Relaxed structures: VPt2Se3Te3

In VPt2Se3Te3, every V atom was replaced by Nb, Mo or Hf. Each began in the structure of VPt2Se3Te3, and the atoms and the lattice relaxed within its symmetry.

HfPt2Se3Te3 (Cm), relaxed in rev-vdW-DF2 (VASP):
{"group": "Cm", "cell": {"a": 19.283, "b": 3.86, "c": 6.183, "beta": 90.03}, "sites": [["Hf", "2a", 0.4784, 0.5, 0.9751], ["Pt", "2a", 0.173, 0.5, 0.0083], ["Pt", "2a", 0.3413, 0, 0.0013], ["Se", "2a", 0.2288, 0, 0.2198], ["Se", "2a", 0.2852, 0.5, 0.7905], ["Se", "2a", 0.4428, 0, 0.7098], ["Te", "2a", 0.0554, 0.5, 0.2407], ["Te", "2a", 0.1177, 0, 0.764], ["Te", "2a", 0.3775, 0.5, 0.2905]]}

HfPt2Se3Te3 (Cm), held on the lattice of VPt2Se3Te3, relaxed in rev-vdW-DF2 (VASP):
{"group": "Cm", "cell": {"a": 19.908, "b": 3.826, "c": 5.542, "beta": 90.04}, "sites": [["Hf", "2a", 0.4816, 0.5, 0.9762], ["Pt", "2a", 0.1737, 0.5, 0.0175], ["Pt", "2a", 0.3381, 0, 0.9909], ["Se", "2a", 0.2297, 0, 0.2502], ["Se", "2a", 0.2799, 0.5, 0.7664], ["Se", "2a", 0.4439, 0, 0.6897], ["Te", "2a", 0.0572, 0.5, 0.2642], ["Te", "2a", 0.1184, 0, 0.7463], ["Te", "2a", 0.3774, 0.5, 0.2986]]}
